Relaxed structures: Au4AgIn

A uniaxial stress strained Au4AgIn along [001]. Positive strain is tensile. Indices refer to the conventional cell of the ordered crystal (C2/m). The atoms and the rest of the lattice relaxed, so that the only stress is the imposed one.

Au4AgIn (C2/m), -1.6% uniaxial strain along [001], relaxed in r2SCAN (our DFT code):
{"group": "C2/m", "cell": {"a": 4.987, "b": 9.156, "c": 4.911, "beta": 105.15}, "sites": [["Ag", "2a", 0, 0, 0], ["Au", "4g", 0, 0.3342, 0], ["Au", "4h", 0, 0.1649, 0.5], ["In", "2d", 0, 0.5, 0.5]]}

Au4AgIn (C2/m), -1.6% uniaxial strain along [001], relaxed in PBEsol (our DFT code):
{"group": "C2/m", "cell": {"a": 4.958, "b": 9.058, "c": 4.901, "beta": 107.18}, "sites": [["Ag", "2a", 0, 0, 0], ["Au", "4g", 0, 0.3336, 0], ["Au", "4h", 0, 0.1649, 0.5], ["In", "2d", 0, 0.5, 0.5]]}

Au4AgIn (C2/m), -1.6% uniaxial strain along [001], relaxed in HSE06 (our DFT code):
{"group": "C2/m", "cell": {"a": 4.979, "b": 9.155, "c": 4.921, "beta": 104.47}, "sites": [["Ag", "2a", 0, 0, 0], ["Au", "4g", 0, 0.3341, 0], ["Au", "4h", 0, 0.1661, 0.5], ["In", "2d", 0, 0.5, 0.5]]}

Au4AgIn (C2/m), -1.6% uniaxial strain along [001], relaxed in LDA (SIESTA):
{"group": "C2/m", "cell": {"a": 4.881, "b": 9.038, "c": 4.838, "beta": 104.54}, "sites": [["Ag", "2a", 0, 0, 0], ["Au", "4g", 0, 0.3327, 0], ["Au", "4h", 0, 0.1648, 0.5], ["In", "2d", 0, 0.5, 0.5]]}

Au4AgIn (C2/m), -0.8% uniaxial strain along [001], relaxed in r2SCAN (our DFT code):
{"group": "C2/m", "cell": {"a": 4.997, "b": 9.093, "c": 4.95, "beta": 105.54}, "sites": [["Ag", "2a", 0, 0, 0], ["Au", "4g", 0, 0.3342, 0], ["Au", "4h", 0, 0.165, 0.5], ["In", "2d", 0, 0.5, 0.5]]}

Au4AgIn (C2/m), -0.8% uniaxial strain along [001], relaxed in PBEsol (our DFT code):
{"group": "C2/m", "cell": {"a": 4.969, "b": 8.998, "c": 4.941, "beta": 107.73}, "sites": [["Ag", "2a", 0, 0, 0], ["Au", "4g", 0, 0.3335, 0], ["Au", "4h", 0, 0.165, 0.5], ["In", "2d", 0, 0.5, 0.5]]}

Au4AgIn (C2/m), -0.8% uniaxial strain along [001], relaxed in HSE06 (our DFT code):
{"group": "C2/m", "cell": {"a": 5.027, "b": 9.054, "c": 4.959, "beta": 105.58}, "sites": [["Ag", "2a", 0, 0, 0], ["Au", "4g", 0, 0.334, 0], ["Au", "4h", 0, 0.1661, 0.5], ["In", "2d", 0, 0.5, 0.5]]}

Au4AgIn (C2/m), -0.8% uniaxial strain along [001], relaxed in LDA (SIESTA):
{"group": "C2/m", "cell": {"a": 4.906, "b": 8.975, "c": 4.875, "beta": 105.66}, "sites": [["Ag", "2a", 0, 0, 0], ["Au", "4g", 0, 0.3326, 0], ["Au", "4h", 0, 0.1649, 0.5], ["In", "2d", 0, 0.5, 0.5]]}

Au4AgIn (C2/m), +0.8% uniaxial strain along [001], relaxed in r2SCAN (our DFT code):
{"group": "C2/m", "cell": {"a": 5.003, "b": 8.993, "c": 5.029, "beta": 106.38}, "sites": [["Ag", "2a", 0, 0, 0], ["Au", "4g", 0, 0.3341, 0], ["Au", "4h", 0, 0.1651, 0.5], ["In", "2d", 0, 0.5, 0.5]]}

Au4AgIn (C2/m), +0.8% uniaxial strain along [001], relaxed in PBEsol (our DFT code):
{"group": "C2/m", "cell": {"a": 4.99, "b": 8.88, "c": 5.02, "beta": 108.81}, "sites": [["Ag", "2a", 0, 0, 0], ["Au", "4g", 0, 0.3333, 0], ["Au", "4h", 0, 0.165, 0.5], ["In", "2d", 0, 0.5, 0.5]]}

Au4AgIn (C2/m), +0.8% uniaxial strain along [001], relaxed in HSE06 (our DFT code):
{"group": "C2/m", "cell": {"a": 5.039, "b": 8.967, "c": 5.038, "beta": 106.51}, "sites": [["Ag", "2a", 0, 0, 0], ["Au", "4g", 0, 0.3338, 0], ["Au", "4h", 0, 0.1661, 0.5], ["In", "2d", 0, 0.5, 0.5]]}

Au4AgIn (C2/m), +0.8% uniaxial strain along [001], relaxed in LDA (SIESTA):
{"group": "C2/m", "cell": {"a": 4.949, "b": 8.868, "c": 4.951, "beta": 107.82}, "sites": [["Ag", "2a", 0, 0, 0], ["Au", "4g", 0, 0.3326, 0], ["Au", "4h", 0, 0.1651, 0.5], ["In", "2d", 0, 0.5, 0.5]]}

Au4AgIn (C2/m), +1.6% uniaxial strain along [001], relaxed in r2SCAN (our DFT code):
{"group": "C2/m", "cell": {"a": 5.016, "b": 8.924, "c": 5.068, "beta": 106.89}, "sites": [["Ag", "2a", 0, 0, 0], ["Au", "4g", 0, 0.334, 0], ["Au", "4h", 0, 0.1652, 0.5], ["In", "2d", 0, 0.5, 0.5]]}

Au4AgIn (C2/m), +1.6% uniaxial strain along [001], relaxed in PBEsol (our DFT code):
{"group": "C2/m", "cell": {"a": 5.017, "b": 8.8, "c": 5.06, "beta": 109.5}, "sites": [["Ag", "2a", 0, 0, 0], ["Au", "4g", 0, 0.3332, 0], ["Au", "4h", 0, 0.165, 0.5], ["In", "2d", 0, 0.5, 0.5]]}

Au4AgIn (C2/m), +1.6% uniaxial strain along [001], relaxed in HSE06 (our DFT code):
{"group": "C2/m", "cell": {"a": 5.05, "b": 8.915, "c": 5.077, "beta": 106.99}, "sites": [["Ag", "2a", 0, 0, 0], ["Au", "4g", 0, 0.3337, 0], ["Au", "4h", 0, 0.1662, 0.5], ["In", "2d", 0, 0.5, 0.5]]}

Au4AgIn (C2/m), +1.6% uniaxial strain along [001], relaxed in LDA (SIESTA):
{"group": "C2/m", "cell": {"a": 4.979, "b": 8.791, "c": 4.99, "beta": 108.68}, "sites": [["Ag", "2a", 0, 0, 0], ["Au", "4g", 0, 0.3325, 0], ["Au", "4h", 0, 0.1651, 0.5], ["In", "2d", 0, 0.5, 0.5]]}

Au4AgIn (C2/m), +1.6% uniaxial strain along [001], other dimensions held, relaxed in r2SCAN (our DFT code):
{"group": "C2/m", "cell": {"a": 5.009, "b": 9.041, "c": 5.07, "beta": 106.21}, "sites": [["Ag", "2a", 0, 0, 0], ["Au", "4g", 0, 0.334, 0], ["Au", "4h", 0, 0.1651, 0.5], ["In", "2d", 0, 0.5, 0.5]]}

Au4AgIn (C2/m), +1.6% uniaxial strain along [001], other dimensions held, relaxed in PBEsol (our DFT code):
{"group": "C2/m", "cell": {"a": 4.987, "b": 8.942, "c": 5.06, "beta": 108.54}, "sites": [["Ag", "2a", 0, 0, 0], ["Au", "4g", 0, 0.3332, 0], ["Au", "4h", 0, 0.1649, 0.5], ["In", "2d", 0, 0.5, 0.5]]}

Au4AgIn (C2/m), +1.6% uniaxial strain along [001], other dimensions held, relaxed in HSE06 (our DFT code):
{"group": "C2/m", "cell": {"a": 5.039, "b": 9.012, "c": 5.079, "beta": 106.27}, "sites": [["Ag", "2a", 0, 0, 0], ["Au", "4g", 0, 0.3338, 0], ["Au", "4h", 0, 0.1662, 0.5], ["In", "2d", 0, 0.5, 0.5]]}

Au4AgIn (C2/m), +1.6% uniaxial strain along [001], other dimensions held, relaxed in LDA (SIESTA):
{"group": "C2/m", "cell": {"a": 4.93, "b": 8.919, "c": 4.992, "beta": 106.68}, "sites": [["Ag", "2a", 0, 0, 0], ["Au", "4g", 0, 0.3324, 0], ["Au", "4h", 0, 0.1651, 0.5], ["In", "2d", 0, 0.5, 0.5]]}
